Mn15Co (Pm-3m)

Mn15Co was modelled from Fe15Co (Pm-3m) by replacing Fe by Mn.

How was it computed?
We optimised the atoms and lattice with plane-wave PBEsol in GPAW, keeping the symmetry. For comparison we relaxed it with the machine-learned potential PET-OMat-S.

Computing times, on virtual CPUs of a shared server
Method | k-points | One run
PBEsol (GPAW) | 6×6×6 | 19 min on 8 CPUs
PET-OMat-S | n/a | under 1 s on 1 CPU
One run is the wall time to compute the 16-atom cell from scratch, at fixed geometry with those k-points, plus any analysis of its bands, orbitals and charges, which differs between methods.

A machine-learned potential finds that this structure, once disturbed, distorts and gains at least 74 meV per atom. The density of states is a broadened average over interpolated bands, and can be 20% or more from the value at the Fermi level itself. The formation energy's elemental references include antiferromagnetic fcc Mn. The spins were started parallel, and another order may lie lower.

What does the calculation predict?
Method | Formation energy (eV/atom) | Spin moment per atom (μB) | Volume per atom (Å³) | Density of states within 0.4 eV of E_F (states/eV per atom)
PBEsol | 0.107 | 1.00 | 10.80 | 1.69
PET-OMat-S | 0.049 | n/a | 11.39 | n/a

It has no band gap in PBEsol, and the states at the Fermi level are mainly Mn d.

What is known of its stability?
At 0 K, PET-OMat-S finds it unstable, with imaginary vibration at the zone centre (down to 58i cm⁻¹). In PBEsol it is unstable against its elements.

Where are the atoms?
The crystal is cubic (Pm-3m). Its primitive cell in POSCAR format:
Mn15Co
1.0
0 3.9387 -3.9387
0 3.9387 3.9387
5.5701 0 0
Mn Co
15 1
Direct
0.5 0.5 0.5
0.5 0 0.5
0.5 0.5 0
0 0.5 0.5
0.5 0 0
0 0 0.5
0 0.5 0
0.25 0.25 0.25
0.25 0.75 0.25
0.25 0.25 0.75
0.75 0.25 0.25
0.75 0.75 0.25
0.25 0.75 0.75
0.75 0.25 0.75
0.75 0.75 0.75
0 0 0